Relaxed structures: Al2In2PAsSb2

In Al2In2PAsSb2, every Al atom was replaced by B or Ga. Each began in the structure of Al2In2PAsSb2, and the atoms and the lattice relaxed within its symmetry.

Al2In2PAsSb2 (Amm2), relaxed in MS1 (VASP):
{"group": "Amm2", "cell": {"a": 4.328, "b": 8.51, "c": 12.224}, "sites": [["Al", "4e", 0.5, 0.2435, 0.7393], ["As", "2b", 0.5, 0, 0.1347], ["In", "2a", 0, 0, 0.0095], ["In", "2a", 0, 0, 0.5124], ["P", "2b", 0.5, 0, 0.6336], ["Sb", "4d", 0, 0.2499, 0.8656]]}

Al2In2PAsSb2 (Amm2), relaxed in vdW-DF (SIESTA):
{"group": "Amm2", "cell": {"a": 4.436, "b": 8.737, "c": 12.545}, "sites": [["Al", "4e", 0.5, 0.2429, 0.7398], ["As", "2b", 0.5, 0, 0.136], ["In", "2a", 0, 0, 0.0096], ["In", "2a", 0, 0, 0.512], ["P", "2b", 0.5, 0, 0.6347], ["Sb", "4d", 0, 0.2494, 0.8641]]}

In2B2PAsSb2 (Amm2), unstable to distortion according to a learned potential, relaxed in PBEsol (VASP):
{"group": "Amm2", "cell": {"a": 3.976, "b": 6.548, "c": 13.542}, "sites": [["As", "2b", 0.5, 0, 0.1483], ["B", "4e", 0.5, 0.2452, 0.7363], ["In", "2a", 0, 0, 0.0166], ["In", "2a", 0, 0, 0.5386], ["P", "2b", 0.5, 0, 0.6612], ["Sb", "4d", 0, 0.2337, 0.3313]]}

In2B2PAsSb2 (Amm2), unstable to distortion according to a learned potential, relaxed in MS1 (VASP):
{"group": "Amm2", "cell": {"a": 4.011, "b": 6.552, "c": 13.583}, "sites": [["As", "2b", 0.5, 0, 0.1493], ["B", "4e", 0.5, 0.2438, 0.7359], ["In", "2a", 0, 0, 0.0185], ["In", "2a", 0, 0, 0.5367], ["P", "2b", 0.5, 0, 0.6601], ["Sb", "4d", 0, 0.2374, 0.3317]]}

In2Ga2PAsSb2 (Amm2), relaxed in PBEsol (VASP):
{"group": "Amm2", "cell": {"a": 4.286, "b": 8.472, "c": 12.167}, "sites": [["As", "2b", 0.5, 0, 0.1346], ["Ga", "4e", 0.5, 0.2432, 0.74], ["In", "2a", 0, 0, 0.0099], ["In", "2a", 0, 0, 0.513], ["P", "2b", 0.5, 0, 0.6327], ["Sb", "4d", 0, 0.2498, 0.8649]]}

In2Ga2PAsSb2 (Amm2), relaxed in MS1 (VASP):
{"group": "Amm2", "cell": {"a": 4.315, "b": 8.504, "c": 12.24}, "sites": [["As", "2b", 0.5, 0, 0.134], ["Ga", "4e", 0.5, 0.2437, 0.7404], ["In", "2a", 0, 0, 0.0093], ["In", "2a", 0, 0, 0.5129], ["P", "2b", 0.5, 0, 0.6329], ["Sb", "4d", 0, 0.2499, 0.365]]}

In2Ga2PAsSb2 (Amm2), relaxed in vdW-DF (SIESTA):
{"group": "Amm2", "cell": {"a": 4.45, "b": 8.831, "c": 12.639}, "sites": [["As", "2b", 0.5, 0, 0.1336], ["Ga", "4e", 0.5, 0.2432, 0.7406], ["In", "2a", 0, 0, 0.0091], ["In", "2a", 0, 0, 0.5121], ["P", "2b", 0.5, 0, 0.6323], ["Sb", "4d", 0, 0.2495, 0.8658]]}

In2Ga2PAsSb2 (Amm2), held on the lattice of Al2In2PAsSb2, relaxed in r2SCAN (VASP):
{"group": "Amm2", "cell": {"a": 4.32, "b": 8.517, "c": 12.169}, "sites": [["As", "2b", 0.5, 0, 0.1343], ["Ga", "4e", 0.5, 0.2435, 0.7403], ["In", "2a", 0, 0, 0.01], ["In", "2a", 0, 0, 0.513], ["P", "2b", 0.5, 0, 0.6327], ["Sb", "4d", 0, 0.2498, 0.8647]]}

In2Ga2PAsSb2 (Amm2), held on the lattice of Al2In2PAsSb2, relaxed in PBEsol (VASP):
{"group": "Amm2", "cell": {"a": 4.31, "b": 8.503, "c": 12.105}, "sites": [["As", "2b", 0.5, 0, 0.1346], ["Ga", "4e", 0.5, 0.243, 0.7401], ["In", "2a", 0, 0, 0.0102], ["In", "2a", 0, 0, 0.5129], ["P", "2b", 0.5, 0, 0.6325], ["Sb", "4d", 0, 0.2496, 0.8648]]}

In2Ga2PAsSb2 (Amm2), held on the lattice of Al2In2PAsSb2, relaxed in MS1 (VASP):
{"group": "Amm2", "cell": {"a": 4.33, "b": 8.512, "c": 12.213}, "sites": [["As", "2b", 0.5, 0, 0.1336], ["Ga", "4e", 0.5, 0.2439, 0.7408], ["In", "2a", 0, 0, 0.0091], ["In", "2a", 0, 0, 0.5129], ["P", "2b", 0.5, 0, 0.6328], ["Sb", "4d", 0, 0.2498, 0.365]]}

In2Ga2PAsSb2 (Amm2), held on the lattice of Al2In2PAsSb2, relaxed in vdW-DF (SIESTA):
{"group": "Amm2", "cell": {"a": 4.441, "b": 8.733, "c": 12.544}, "sites": [["As", "2b", 0.5, 0, 0.1334], ["Ga", "4e", 0.5, 0.2434, 0.7408], ["In", "2a", 0, 0, 0.0094], ["In", "2a", 0, 0, 0.5126], ["P", "2b", 0.5, 0, 0.6322], ["Sb", "4d", 0, 0.2498, 0.8653]]}
